Relaxed structures: Ti4Rh3Co

In Ti4Rh3Co, one Ti atom in 16 (13-fold site) was replaced by V, Zr or Hf. All runs used one cell of 32 atoms, in which the atoms and the lattice relaxed.

Ti4Rh3Co (P4/mmm), spin-polarized, relaxed in r2SCAN:
{"group": "P4/mmm", "cell": {"a": 2.971, "c": 13.037}, "sites": [["Co", "1c", 0.5, 0.5, 0], ["Rh", "1d", 0.5, 0.5, 0.5], ["Rh", "2h", 0.5, 0.5, 0.2399], ["Ti", "2g", 0, 0, 0.1151], ["Ti", "2g", 0, 0, 0.3709]]}

Ti4Rh3Co (P4/mmm), spin-polarized, relaxed in PBEsol:
{"group": "P4/mmm", "cell": {"a": 2.928, "c": 13.069}, "sites": [["Co", "1c", 0.5, 0.5, 0], ["Rh", "1d", 0.5, 0.5, 0.5], ["Rh", "2h", 0.5, 0.5, 0.2399], ["Ti", "2g", 0, 0, 0.114], ["Ti", "2g", 0, 0, 0.3705]]}

V substituting for Ti (13-fold site) in Ti4Rh3Co (P4/mmm), 1 in 16, spin-polarized, relaxed in r2SCAN:
{"group": "I4mm", "cell": {"a": 5.93, "c": 26.063}, "sites": [["Co", "8c", 0.2456, 0.2456, 0.4995], ["Rh", "8c", 0.2489, 0.2489, 0.8808], ["Rh", "8c", 0.2497, 0.2497, 0.1193], ["Rh", "8c", 0.25, 0.25, 0.7505], ["Ti", "2a", 0, 0, 0.1847], ["Ti", "2a", 0, 0, 0.3149], ["Ti", "2a", 0, 0, 0.4418], ["Ti", "2a", 0, 0, 0.5579], ["Ti", "2a", 0, 0, 0.6852], ["Ti", "2a", 0, 0, 0.8147], ["Ti", "2a", 0, 0, 0.9451], ["Ti", "4b", 0, 0.5, 0.0576], ["Ti", "4b", 0, 0.5, 0.1851], ["Ti", "4b", 0, 0.5, 0.3146], ["Ti", "4b", 0, 0.5, 0.4426], ["V", "2a", 0, 0, 0.055]]}

V substituting for Ti (13-fold site) in Ti4Rh3Co (P4/mmm), 1 in 16, spin-polarized, relaxed in PBEsol:
{"group": "I4mm", "cell": {"a": 5.842, "c": 26.155}, "sites": [["Co", "8c", 0.249, 0.249, 0.5001], ["Rh", "8c", 0.2487, 0.2487, 0.1196], ["Rh", "8c", 0.2497, 0.2497, 0.8805], ["Rh", "8c", 0.2499, 0.2499, 0.7498], ["Ti", "2a", 0, 0, 0.1852], ["Ti", "2a", 0, 0, 0.3149], ["Ti", "2a", 0, 0, 0.4428], ["Ti", "2a", 0, 0, 0.5573], ["Ti", "2a", 0, 0, 0.6851], ["Ti", "2a", 0, 0, 0.8148], ["Ti", "2a", 0, 0, 0.9442], ["Ti", "4b", 0, 0.5, 0.0573], ["Ti", "4b", 0, 0.5, 0.1848], ["Ti", "4b", 0, 0.5, 0.3148], ["Ti", "4b", 0, 0.5, 0.4432], ["V", "2a", 0, 0, 0.0553]]}

Zr substituting for Ti (13-fold site) in Ti4Rh3Co (P4/mmm), 1 in 16, spin-polarized, relaxed in r2SCAN:
{"group": "I4mm", "cell": {"a": 5.967, "c": 26.178}, "sites": [["Co", "8c", 0.2444, 0.2444, 0.4972], ["Rh", "8c", 0.2458, 0.2458, 0.6237], ["Rh", "8c", 0.2495, 0.2495, 0.2495], ["Rh", "8c", 0.2498, 0.2498, 0.8797], ["Ti", "2a", 0, 0, 0.1867], ["Ti", "2a", 0, 0, 0.3145], ["Ti", "2a", 0, 0, 0.441], ["Ti", "2a", 0, 0, 0.5573], ["Ti", "2a", 0, 0, 0.6869], ["Ti", "2a", 0, 0, 0.8144], ["Ti", "2a", 0, 0, 0.9407], ["Ti", "4b", 0, 0.5, 0.0572], ["Ti", "4b", 0, 0.5, 0.1865], ["Ti", "4b", 0, 0.5, 0.3146], ["Ti", "4b", 0, 0.5, 0.4416], ["Zr", "2a", 0, 0, 0.0583]]}

Zr substituting for Ti (13-fold site) in Ti4Rh3Co (P4/mmm), 1 in 16, spin-polarized, relaxed in PBEsol:
{"group": "I4mm", "cell": {"a": 5.882, "c": 26.227}, "sites": [["Co", "8c", 0.2429, 0.2429, 0.4959], ["Rh", "8c", 0.246, 0.246, 0.6244], ["Rh", "8c", 0.2494, 0.2494, 0.2505], ["Rh", "8c", 0.2495, 0.2495, 0.8791], ["Ti", "2a", 0, 0, 0.1865], ["Ti", "2a", 0, 0, 0.3148], ["Ti", "2a", 0, 0, 0.4413], ["Ti", "2a", 0, 0, 0.5568], ["Ti", "2a", 0, 0, 0.6872], ["Ti", "2a", 0, 0, 0.8146], ["Ti", "2a", 0, 0, 0.9413], ["Ti", "4b", 0, 0.5, 0.0567], ["Ti", "4b", 0, 0.5, 0.1867], ["Ti", "4b", 0, 0.5, 0.3148], ["Ti", "4b", 0, 0.5, 0.4421], ["Zr", "2a", 0, 0, 0.0573]]}

Hf substituting for Ti (13-fold site) in Ti4Rh3Co (P4/mmm), 1 in 16, spin-polarized, relaxed in r2SCAN:
{"group": "I4mm", "cell": {"a": 5.985, "c": 26.009}, "sites": [["Co", "8c", 0.2451, 0.2451, 0.4973], ["Hf", "2a", 0, 0, 0.058], ["Rh", "8c", 0.2461, 0.2461, 0.6208], ["Rh", "8c", 0.2497, 0.2497, 0.2538], ["Rh", "8c", 0.2498, 0.2498, 0.8784], ["Ti", "2a", 0, 0, 0.1867], ["Ti", "2a", 0, 0, 0.3147], ["Ti", "2a", 0, 0, 0.4406], ["Ti", "2a", 0, 0, 0.5569], ["Ti", "2a", 0, 0, 0.687], ["Ti", "2a", 0, 0, 0.8147], ["Ti", "2a", 0, 0, 0.9406], ["Ti", "4b", 0, 0.5, 0.057], ["Ti", "4b", 0, 0.5, 0.1867], ["Ti", "4b", 0, 0.5, 0.3148], ["Ti", "4b", 0, 0.5, 0.4412]]}

Hf substituting for Ti (13-fold site) in Ti4Rh3Co (P4/mmm), 1 in 16, spin-polarized, relaxed in PBEsol:
{"group": "I4mm", "cell": {"a": 5.881, "c": 26.204}, "sites": [["Co", "8c", 0.2443, 0.2443, 0.497], ["Hf", "2a", 0, 0, 0.0576], ["Rh", "8c", 0.2465, 0.2465, 0.6231], ["Rh", "8c", 0.2495, 0.2495, 0.2505], ["Rh", "8c", 0.2496, 0.2496, 0.8794], ["Ti", "2a", 0, 0, 0.1861], ["Ti", "2a", 0, 0, 0.3148], ["Ti", "2a", 0, 0, 0.4416], ["Ti", "2a", 0, 0, 0.5568], ["Ti", "2a", 0, 0, 0.6869], ["Ti", "2a", 0, 0, 0.8147], ["Ti", "2a", 0, 0, 0.9417], ["Ti", "4b", 0, 0.5, 0.0565], ["Ti", "4b", 0, 0.5, 0.1865], ["Ti", "4b", 0, 0.5, 0.3148], ["Ti", "4b", 0, 0.5, 0.4422]]}
